Relaxed structures: ZnGeN2

Hydrostatic pressure was applied to ZnGeN2. The atoms and the lattice relaxed at each pressure.

ZnGeN2 (R3m), at 15 GPa, relaxed in PBEsol (VASP) (doubtful):
{"group": "R3m", "cell": {"a": 3.102, "c": 15.37}, "sites": [["Ge", "3a", 0, 0, 0.5059], ["N", "3a", 0, 0, 0.1272], ["N", "3a", 0, 0, 0.6198], ["Zn", "3a", 0, 0, 0.9971]]}
